Relaxed structures: ReTe2

One point defect at a time was put into a sheet of ReTe2: Te vacancy (site 1 of 4); Te vacancy (site 2 of 4); Te vacancy (site 3 of 4). The perfect cell has 36 atoms. Its lattice was held, and the atoms relaxed.

A sheet of ReTe2, relaxed in HSE06:
36
Lattice="10.5506 6.2549 0 -10.464 6.2448 0 0 0 17.2158" pbc="T T F"
Te -2.527 2.791 6.551
Te 4.478 2.795 6.551
Te 1.019 9.043 6.551
Te 0.845 2.459 6.82
Te -2.614 8.707 6.82
Te 4.391 8.711 6.82
Te -7.751 5.865 7.112
Te -0.746 5.869 7.112
Te 6.259 5.872 7.112
Te -4.42 5.635 7.315
Te 2.585 5.639 7.315
Te -0.875 11.887 7.315
Re 2.911 2.027 8.523
Re -0.548 8.276 8.523
Re 6.457 8.279 8.523
Re -1.117 1.864 8.577
Re -2.343 4.384 8.638
Re 4.662 4.387 8.638
Re -4.576 8.112 8.577
Re 2.429 8.116 8.577
Re 1.203 10.635 8.638
Re -6.37 4.221 8.693
Re 0.634 4.224 8.693
Re -2.825 10.472 8.693
Te 0.961 0.613 9.901
Te -2.498 6.861 9.901
Te 4.507 6.864 9.901
Te -6.172 6.628 10.103
Te 0.833 6.631 10.103
Te 7.838 6.634 10.103
Te -4.305 3.789 10.396
Te 2.7 3.792 10.396
Te -0.759 10.04 10.396
Te -0.932 3.457 10.665
Te -4.392 9.705 10.665
Te 2.613 9.708 10.665

A sheet of ReTe2, relaxed in PBEsol:
36
Lattice="10.5093 6.2442 0 -10.4182 6.226 0 0 0 17.2158" pbc="T T F"
Te -2.517 2.791 6.534
Te 4.459 2.797 6.534
Te 1.017 9.029 6.534
Te 0.843 2.44 6.803
Te -2.599 8.673 6.803
Te 4.377 8.679 6.803
Te -7.711 5.855 7.106
Te -0.735 5.861 7.106
Te 6.241 5.867 7.106
Te -4.399 5.619 7.312
Te 2.577 5.626 7.312
Te -0.865 11.858 7.312
Re 2.899 2.033 8.524
Re -0.543 8.265 8.524
Re 6.433 8.271 8.524
Re -1.115 1.861 8.576
Re -2.328 4.371 8.64
Re 4.648 4.377 8.64
Re -4.557 8.093 8.576
Re 2.419 8.099 8.576
Re 1.206 10.609 8.64
Re -6.342 4.199 8.692
Re 0.634 4.205 8.692
Re -2.808 10.437 8.692
Te 0.957 0.613 9.904
Te -2.486 6.845 9.904
Te 4.49 6.851 9.904
Te -6.15 6.603 10.11
Te 0.826 6.609 10.11
Te 7.802 6.615 10.11
Te -4.285 3.792 10.413
Te 2.69 3.798 10.413
Te -0.752 10.03 10.413
Te -0.926 3.442 10.682
Te -4.368 9.674 10.682
Te 2.608 9.68 10.682

A sheet of ReTe2, relaxed in r2SCAN:
36
Lattice="10.6383 6.3033 0 -10.5573 6.3037 0 0 0 17.2158" pbc="T T F"
Te -2.555 2.805 6.545
Te 4.51 2.805 6.545
Te 1.018 9.109 6.545
Te 0.855 2.485 6.815
Te -2.637 8.789 6.815
Te 4.429 8.789 6.815
Te -7.824 5.91 7.1
Te -0.759 5.91 7.1
Te 6.306 5.909 7.1
Te -4.458 5.692 7.301
Te 2.607 5.692 7.301
Te -0.885 11.996 7.301
Re 2.935 2.035 8.526
Re -0.557 8.339 8.526
Re 6.508 8.338 8.526
Re -1.124 1.885 8.579
Re -2.368 4.418 8.637
Re 4.697 4.418 8.637
Re -4.616 8.189 8.579
Re 2.449 8.189 8.579
Re 1.205 10.722 8.637
Re -6.427 4.269 8.69
Re 0.638 4.268 8.69
Re -2.854 10.572 8.69
Te 0.966 0.611 9.915
Te -2.526 6.915 9.915
Te 4.539 6.915 9.915
Te -6.225 6.697 10.116
Te 0.84 6.697 10.116
Te 7.905 6.697 10.116
Te -4.348 3.818 10.4
Te 2.718 3.818 10.4
Te -0.774 10.122 10.4
Te -0.937 3.498 10.67
Te -4.429 9.802 10.67
Te 2.636 9.802 10.67

A neutral Te vacancy (site 1 of 4) in a sheet of ReTe2, 36-atom cell, relaxed in HSE06:
35
Lattice="10.5506 6.2549 0 -10.464 6.2448 0 0 0 17.2158" pbc="T T F"
Te -2.518 2.779 6.528
Te 1.005 9.041 6.514
Te 0.93 2.488 6.814
Te -2.757 8.748 6.844
Te 4.394 8.701 6.782
Te -7.701 5.935 7.102
Te -0.742 5.87 7.095
Te 6.196 5.775 7.159
Te 2.651 5.525 7.347
Te -4.44 5.696 7.323
Te -0.891 11.885 7.316
Re 3.012 2.094 8.535
Re 2.43 8.101 8.533
Re -0.584 8.282 8.479
Re 6.453 8.261 8.491
Re -1.096 1.863 8.555
Re -2.348 4.386 8.61
Re 1.214 10.649 8.591
Re -6.369 4.221 8.654
Re 0.628 4.226 8.7
Re -4.662 8.198 8.662
Re 4.672 4.27 8.783
Re -2.818 10.474 8.759
Te 0.986 0.624 9.873
Te -2.498 6.845 9.907
Te 4.499 6.891 9.931
Te -6.193 6.602 10.114
Te 0.811 6.656 10.066
Te 7.85 6.657 10.101
Te -4.311 3.775 10.352
Te -0.707 10.036 10.379
Te 2.638 3.795 10.451
Te -0.958 3.462 10.645
Te 2.616 9.694 10.61
Te -4.307 9.703 10.782

A neutral Te vacancy (site 1 of 4) in a sheet of ReTe2, 36-atom cell, relaxed in PBEsol:
35
Lattice="10.5093 6.2442 0 -10.4182 6.226 0 0 0 17.2158" pbc="T T F"
Te -2.507 2.778 6.512
Te 1.003 9.026 6.496
Te 0.931 2.47 6.798
Te -2.74 8.712 6.825
Te 4.38 8.669 6.763
Te -7.662 5.929 7.095
Te -0.73 5.859 7.091
Te 6.175 5.775 7.155
Te 2.647 5.511 7.35
Te -4.416 5.681 7.321
Te -0.883 11.857 7.313
Re 2.994 2.099 8.529
Re 2.419 8.086 8.53
Re -0.579 8.27 8.479
Re 6.429 8.253 8.491
Re -1.095 1.859 8.554
Re -2.333 4.373 8.613
Re 1.215 10.623 8.59
Re -6.342 4.201 8.651
Re 0.628 4.206 8.703
Re -4.636 8.176 8.653
Re 4.655 4.273 8.783
Re -2.802 10.439 8.757
Te 0.982 0.624 9.871
Te -2.487 6.827 9.911
Te 4.482 6.881 9.937
Te -6.168 6.581 10.116
Te 0.806 6.636 10.074
Te 7.812 6.637 10.107
Te -4.295 3.776 10.369
Te -0.701 10.022 10.395
Te 2.63 3.795 10.471
Te 2.612 9.666 10.627
Te -0.952 3.447 10.664
Te -4.287 9.667 10.792

A neutral Te vacancy (site 1 of 4) in a sheet of ReTe2, 36-atom cell, relaxed in r2SCAN:
35
Lattice="10.6383 6.3033 0 -10.5573 6.3037 0 0 0 17.2158" pbc="T T F"
Te -2.545 2.792 6.523
Te 1.003 9.106 6.508
Te 0.954 2.515 6.812
Te -2.789 8.823 6.836
Te 4.43 8.78 6.779
Te 6.241 5.811 7.141
Te -0.758 5.911 7.083
Te -7.769 5.986 7.093
Te 2.673 5.579 7.333
Te -4.48 5.752 7.313
Te -0.899 11.995 7.298
Re 3.048 2.103 8.54
Re 2.448 8.177 8.536
Re -0.597 8.344 8.48
Re 6.504 8.321 8.495
Re -1.101 1.882 8.555
Re -2.372 4.419 8.611
Re 1.214 10.737 8.587
Re -6.428 4.269 8.654
Re 0.631 4.272 8.697
Re -4.706 8.274 8.665
Re 4.705 4.3 8.772
Re -2.847 10.572 8.75
Te 0.991 0.62 9.888
Te -2.524 6.895 9.925
Te 4.53 6.943 9.947
Te -6.244 6.673 10.136
Te 0.816 6.723 10.077
Te 7.917 6.716 10.109
Te -4.354 3.802 10.357
Te -0.726 10.117 10.38
Te 2.66 3.819 10.456
Te 2.635 9.789 10.618
Te -0.961 3.499 10.652
Te -4.35 9.805 10.781

A neutral Te vacancy (site 2 of 4) in a sheet of ReTe2, 36-atom cell, relaxed in HSE06:
35
Lattice="10.5506 6.2549 0 -10.464 6.2448 0 0 0 17.2158" pbc="T T F"
Te 1.009 9.059 6.539
Te 4.315 2.747 6.582
Te -2.307 2.757 6.582
Te -2.646 8.732 6.807
Te 4.41 8.727 6.786
Te -0.74 5.842 7.129
Te -7.846 5.945 7.126
Te 6.262 5.86 7.087
Te -4.415 5.63 7.302
Te 2.543 5.564 7.328
Te -0.803 11.962 7.334
Re 2.431 8.1 8.539
Re -0.562 8.274 8.502
Re 6.508 8.28 8.477
Re 2.772 2.028 8.59
Re -6.395 4.247 8.649
Re 4.65 4.376 8.625
Re -4.598 8.114 8.566
Re -0.945 1.889 8.663
Re 0.608 4.158 8.702
Re -2.325 4.367 8.662
Re -2.804 10.495 8.688
Re 1.203 10.62 8.654
Te 4.53 6.867 9.845
Te -2.521 6.862 9.889
Te -9.495 6.795 10.023
Te 0.823 6.626 10.079
Te -6.193 6.653 10.095
Te 7.854 6.675 10.087
Te -4.334 3.771 10.36
Te 2.685 3.851 10.404
Te -0.765 10.009 10.398
Te -4.389 9.712 10.648
Te 2.639 9.673 10.641
Te -0.916 3.514 10.722

A neutral Te vacancy (site 2 of 4) in a sheet of ReTe2, 36-atom cell, relaxed in PBEsol:
35
Lattice="10.5093 6.2442 0 -10.4182 6.226 0 0 0 17.2158" pbc="T T F"
Te 1.009 9.041 6.518
Te -2.293 2.749 6.564
Te 4.288 2.743 6.572
Te -2.631 8.698 6.789
Te 4.401 8.7 6.771
Te -0.721 5.829 7.12
Te -7.822 5.947 7.119
Te 6.246 5.853 7.084
Te -4.392 5.616 7.296
Te 2.545 5.555 7.328
Te -0.8 11.931 7.329
Re 2.424 8.085 8.535
Re -0.556 8.259 8.498
Re 6.487 8.272 8.478
Re 2.719 2.05 8.581
Re -6.372 4.239 8.644
Re 4.641 4.362 8.63
Re -4.578 8.093 8.568
Re -0.956 1.871 8.662
Re 0.633 4.136 8.704
Re -2.306 4.352 8.659
Re -2.787 10.457 8.69
Re 1.203 10.591 8.652
Te 4.517 6.856 9.848
Te -2.504 6.841 9.888
Te -9.464 6.766 10.03
Te -6.181 6.64 10.095
Te 0.821 6.603 10.084
Te 7.817 6.652 10.098
Te -4.316 3.779 10.371
Te 2.689 3.86 10.434
Te -0.758 9.989 10.415
Te -0.906 3.498 10.733
Te 2.635 9.647 10.655
Te -4.361 9.677 10.668

A neutral Te vacancy (site 2 of 4) in a sheet of ReTe2, 36-atom cell, relaxed in r2SCAN:
35
Lattice="10.6383 6.3033 0 -10.5573 6.3037 0 0 0 17.2158" pbc="T T F"
Te 1.007 9.121 6.53
Te -2.344 2.772 6.578
Te 4.356 2.763 6.574
Te -2.663 8.811 6.801
Te 4.445 8.804 6.781
Te -0.749 5.873 7.12
Te 6.309 5.901 7.076
Te -7.919 5.998 7.107
Te 2.559 5.605 7.32
Te -4.455 5.689 7.288
Te 9.748 5.777 7.315
Re 2.448 8.173 8.541
Re -0.568 8.334 8.506
Re 6.555 8.34 8.484
Re 2.815 2.028 8.592
Re -6.455 4.298 8.643
Re 4.687 4.407 8.625
Re -4.633 8.192 8.568
Re 1.205 10.71 8.644
Re -0.961 1.916 8.665
Re 0.604 4.19 8.708
Re -2.355 4.4 8.665
Re -2.83 10.595 8.682
Te -2.546 6.915 9.905
Te 4.558 6.918 9.86
Te -9.58 6.864 10.017
Te -6.238 6.723 10.111
Te 0.832 6.692 10.097
Te 7.918 6.735 10.101
Te -4.384 3.803 10.366
Te 2.704 3.865 10.412
Te -0.777 10.095 10.398
Te 2.658 9.773 10.642
Te -0.93 3.551 10.737
Te -4.42 9.813 10.652

A neutral Te vacancy (site 3 of 4) in a sheet of ReTe2, 36-atom cell, relaxed in HSE06:
35
Lattice="10.5506 6.2549 0 -10.464 6.2448 0 0 0 17.2158" pbc="T T F"
Te -2.522 2.799 6.566
Te 4.482 2.78 6.561
Te 1.017 9.021 6.581
Te 0.841 2.521 6.691
Te 4.401 8.703 6.846
Te -2.628 8.697 6.858
Te -7.789 5.862 7.094
Te -0.758 5.886 7.123
Te 6.274 5.862 7.132
Te -4.427 5.632 7.349
Te 2.587 5.652 7.32
Te -0.825 11.885 7.319
Re 2.816 2.041 8.412
Re -1.029 1.878 8.497
Re 6.48 8.27 8.539
Re 4.65 4.383 8.642
Re -4.605 8.101 8.608
Re 2.436 8.117 8.61
Re -0.554 8.28 8.558
Re 1.239 10.626 8.62
Re -6.385 4.227 8.695
Re 0.624 4.21 8.661
Re -2.325 4.377 8.659
Re -2.807 10.473 8.711
Te -2.515 6.857 9.925
Te 4.528 6.855 9.914
Te 0.831 6.611 10.112
Te -6.354 6.662 10.088
Te 7.946 6.651 10.081
Te 2.666 3.733 10.356
Te -4.311 3.802 10.397
Te -0.717 10.099 10.403
Te -0.878 3.382 10.646
Te -4.399 9.718 10.674
Te 2.611 9.733 10.689

A neutral Te vacancy (site 3 of 4) in a sheet of ReTe2, 36-atom cell, relaxed in PBEsol:
35
Lattice="10.5093 6.2442 0 -10.4182 6.226 0 0 0 17.2158" pbc="T T F"
Te -2.512 2.797 6.547
Te 4.467 2.782 6.543
Te 1.016 9.003 6.562
Te 0.835 2.496 6.676
Te -2.613 8.663 6.841
Te 4.388 8.671 6.831
Te -7.755 5.859 7.091
Te -0.747 5.875 7.113
Te 6.259 5.857 7.127
Te -4.409 5.616 7.343
Te 2.58 5.638 7.314
Te -0.812 11.856 7.322
Re 2.804 2.055 8.413
Re -1.029 1.873 8.498
Re 6.457 8.262 8.541
Re 4.638 4.373 8.643
Re -4.588 8.081 8.609
Re 2.427 8.098 8.609
Re -0.55 8.265 8.556
Re 1.245 10.594 8.625
Re -6.36 4.208 8.695
Re 0.626 4.189 8.66
Re -2.313 4.365 8.658
Re -2.79 10.438 8.712
Te -2.503 6.84 9.925
Te 4.514 6.842 9.916
Te -6.335 6.643 10.091
Te 0.825 6.587 10.119
Te 7.911 6.632 10.089
Te 2.66 3.744 10.376
Te -4.296 3.808 10.413
Te -0.706 10.086 10.418
Te -0.876 3.37 10.66
Te -4.375 9.687 10.693
Te 2.606 9.702 10.709

A neutral Te vacancy (site 3 of 4) in a sheet of ReTe2, 36-atom cell, relaxed in r2SCAN:
35
Lattice="10.6383 6.3033 0 -10.5573 6.3037 0 0 0 17.2158" pbc="T T F"
Te 4.527 2.798 6.548
Te -2.562 2.82 6.555
Te 1.016 9.072 6.571
Te 0.851 2.531 6.696
Te 4.438 8.781 6.841
Te -2.646 8.779 6.852
Te -7.873 5.917 7.096
Te -0.772 5.921 7.111
Te 6.327 5.902 7.12
Te -4.473 5.691 7.335
Te 2.609 5.7 7.306
Te -0.823 12 7.317
Re 2.855 2.065 8.409
Re -1.055 1.911 8.494
Re 6.529 8.331 8.544
Re 4.69 4.417 8.64
Re -4.643 8.18 8.61
Re 2.458 8.181 8.612
Re -0.564 8.335 8.561
Re 1.246 10.69 8.614
Re 0.627 4.245 8.662
Re -6.45 4.276 8.692
Re -2.36 4.415 8.658
Re -2.829 10.574 8.708
Te -2.545 6.911 9.939
Te 4.562 6.905 9.927
Te -6.411 6.738 10.098
Te 0.839 6.671 10.128
Te 8.016 6.715 10.093
Te -4.362 3.833 10.404
Te 2.686 3.762 10.363
Te -0.724 10.182 10.404
Te -0.892 3.423 10.653
Te -4.431 9.817 10.679
Te 2.632 9.821 10.697
